Orthorhombic Ca3Au6Si5Ge from first principles

Ca3Au6Si5Ge was derived from CaAu2Ge2 (I4/mmm) by replacing 83.3% of the Ge by Si in an ordered pattern.

How was it computed?
The geometry is from PBEsol (GPAW, 550 eV cutoff) under symmetry constraints. Values from the machine-learned potential PET-OMat-S follow a separate relaxation.

Computing times, on virtual CPUs of a shared Intel Xeon server
Method | k-points | One run
PBEsol (GPAW) | 6×6×6 | 7.3 min on 8 CPUs
r2SCAN (VASP) | 6×6×6 | not given
PET-OMat-S | n/a | under 1 s on 1 CPU
One run is the wall time to compute the 15-atom cell from scratch, at fixed geometry with those k-points, plus any analysis of its bands, orbitals and charges, which differs between methods.

The density of states is a broadened average over interpolated bands, and can be 20% or more from the value at the Fermi level itself. The k-mesh alone changes the proportions of a cell here by 0.8%, so axial ratios and single lattice constants are uncertain by about that much.

Where are the atoms?
The crystal is orthorhombic (Fmm2). Its primitive cell in extended XYZ format, in Å:
15
Lattice="-2.1737 -2.1737 -5.0321 2.1737 2.1737 -5.0321 4.3146 -8.662 0" pbc="T T T"
Ca -2.166 -2.181 -5.031
Ca 2.155 -2.155 -5.031
Ca 2.152 -6.499 -5.031
Si 4.326 -4.326 -6.262
Si 0.007 -0.007 -6.191
Si -0.017 -4.33 -6.191
Si 0.013 -0.013 -3.882
Si -0.024 -4.324 -3.882
Ge 4.326 -4.326 -3.893
Au 4.375 -6.513 -7.515
Au -0.005 -2.168 -7.562
Au 2.103 -4.312 -2.483
Au 4.339 -6.548 -2.483
Au -0.005 -2.168 -2.53
Au 2.139 -4.276 -7.515

What is known of its stability?
At 0 K, PET-OMat-S finds no imaginary vibration in a supercell of 60 atoms.

What does the calculation predict?
Property | PBEsol | PET-OMat-S
Formation energy (eV/atom) | −0.535 | −0.489
Volume per atom (Å³) | 18.93 | 19.67
Bulk modulus (GPa) | n/a | 86
Density of states within 0.4 eV of E_F (states/eV per atom) | 0.29 | n/a

It has no band gap in PBEsol.